Trigonal BiSbSe2Te from first principles

This crystal was modelled from InSbSe2Te (Cm; itself made from In2Se3 by substitution) by replacing In by Bi.

VASP relaxed the cell in r2SCAN+D3(BJ), with PBE PAW potentials (Se, Sb, Te, Bi_d), a 450 eV cutoff, Gaussian smearing of 0.1 eV. That geometry also served for G0W0@r2SCAN (VASP). A copy was also relaxed with rev-vdW-DF2 (VASP).

Computing times, on virtual CPUs of a shared Intel Xeon server
Method | k-points | One run
r2SCAN+D3(BJ) (VASP) | 11×11×4 | 4.8 min on 1 CPU
rev-vdW-DF2 (VASP) | 11×11×4 | 2 min on 1 CPU
r2SCAN+rVV10 (VASP) | 11×11×4 | 3.1 min on 2 CPUs
HSE12 (VASP) | 6×6×2 | 6.1 min on 6 CPUs
HSE06+D3(BJ) (VASP) | 10×10×4 | 10 min on 16 CPUs
G0W0@r2SCAN (VASP) | 5×5×2 | 16 min on 16 CPUs
evGW0@r2SCAN (VASP) | 5×5×2 | 68 min on 16 CPUs
RPA@r2SCAN (VASP) | n/a | 44 min on 16 CPUs
One run is the wall time to compute the 5-atom cell from scratch, at fixed geometry with those k-points, plus any analysis of its bands, orbitals and charges, which differs between methods. HSE06+D3(BJ) (VASP) takes its exact exchange from every second k-point along each axis. The RPA's time for a cell covers about twenty starts of its program, on the primitive cell and several k-meshes, which count as one run.

The G0W0@r2SCAN gap is rough, as its basis and k-mesh aren't fully converged. Spin-orbit coupling is left out of the properties listed below, though the crystal holds Bi, Sb and Te.

The crystal is trigonal (P3m1). Its primitive cell in fractional coordinates:
a, b, c = 4.16, 4.16, 10.125 Å; α, β, γ = 90°, 90°, 60°
Se 0 0 0.001
Se 0.6667 0.6667 0.3418
Bi 0.3333 0.3333 0.1883
Sb 0.6667 0.6667 0.8204
Te 0.3333 0.3333 0.6485

Bi has 6 Se at 2.86 to 3.06 Å; Sb has 3 Se at 3.02 and 3 Te at 2.97 Å.

The RPA's numerical error is about 5 meV per atom in a crystal with a clear gap and 15 in one without, or at times three times that, so it doesn't resolve smaller differences. In RPA@r2SCAN (VASP), at the r2SCAN+D3(BJ) geometry, this crystal's formation energy from the elements is −0.282 eV/atom.

Property | r2SCAN+D3(BJ) | G0W0@r2SCAN | rev-vdW-DF2
Band gap (eV) | 0.69 | 0.87 | 0.46
Formation energy (eV/atom) | −0.315 | n/a | −0.285
Volume per atom (Å³) | 30.35 | n/a | 30.55
Bulk modulus (GPa) | 33 | n/a | n/a
Harmonic-mean electron mass (m_e) | 0.192 | n/a | 0.197
Harmonic-mean hole mass (m_e) | 0.65 | n/a | n/a

In r2SCAN+D3(BJ) the gap is direct. The self-consistent evGW0@r2SCAN in the program VASP gives a band gap of 0.90 eV.

A sample of this composition has been made, with a cell that fits R-3m (Ren et al., 2011).